Crystal record: P2Te3 (C2/m)

This crystal was built from As2Te3 (C2/m) by replacing As by P.

Structure relaxed by r2SCAN+D3(BJ) in our DFT code. Relaxed separately: the hybrid HSE06+D3(BJ) (our DFT code), rVV10 (our DFT code) and the machine-learned potential PET-MAD-S 1.6+D3(BJ).

Computing times, on virtual CPUs of a shared AMD EPYC server
Method | k-points | One run
r2SCAN+D3(BJ) (our DFT code) | 7×7×3 | 74 s on 1 CPU
rVV10 (our DFT code) | 7×7×3 | 80 s on 1 CPU
mBEEF (VASP) | 7×7×3 | not given
mBJ (VASP) | 7×7×3 | not given
CAM-B3LYP (VASP) | 4×4×2 | not given
HSE06+D3(BJ) (our DFT code) | 4×4×2 | 42 s on 2 CPUs
PET-MAD-S 1.6+D3(BJ) | n/a | under 1 s on 1 CPU
One run is the wall time to compute the 10-atom cell from scratch, at fixed geometry with those k-points, plus any analysis of its bands, orbitals and charges, which differs between methods. Semilocal runs correct the energies, forces and stresses of HSE06+D3(BJ) (our DFT code) for a coarse k-mesh, and a single run's time leaves them out.

Spin-orbit coupling is left out of the properties listed below, though the crystal holds Te. The formation energy's elemental references include orthorhombic P. HSE06+D3(BJ) (our DFT code): In tests on layered crystals, this functional made a layer's own lattice about 1% too small, and put the layers about 3% too close. The HSE06+D3(BJ) k-mesh is coarse, which can put its gap about 0.1 eV off.

The crystal is monoclinic (C2/m). Its primitive cell in POSCAR format:
P2Te3
1.0
7.2422 -1.9317 0.2011
7.2422 1.9317 0.2011
-0.6054 0 9.7979
P Te
4 6
Direct
0.1139 0.1139 0.4221
0.8861 0.8861 0.5779
0.2919 0.2919 0.8584
0.7081 0.7081 0.1416
0.1326 0.1326 0.9756
0.8674 0.8674 0.0244
0.2723 0.2723 0.3277
0.7277 0.7277 0.6723
0.4633 0.4633 0.7169
0.5367 0.5367 0.2831

Te has 3 P at 2.50 to 2.89 Å.

At 0 K, r2SCAN+D3(BJ) finds no imaginary vibration at the zone centre. In r2SCAN+D3(BJ) it is unstable against its elements.

Property | r2SCAN+D3(BJ) | HSE06+D3(BJ) | rVV10 | PET-MAD-S 1.6+D3(BJ)
Band gap (eV) | 0.07 | 0.23 | n/a | n/a
Formation energy (eV/atom) | 0.143 | 0.134 | 0.149 | 0.124
Volume per atom (Å³) | 27.46 | 24.67 | 28.44 | 26.92
Bulk modulus (GPa) | n/a | n/a | 28 | 24
Shear modulus (GPa) | n/a | n/a | 17 | 19

CAM-B3LYP typically makes a semiconductor's gap 2.5 eV too wide. The hybrid CAM-B3LYP in the program VASP disagrees on the band gap, giving 2.77 eV.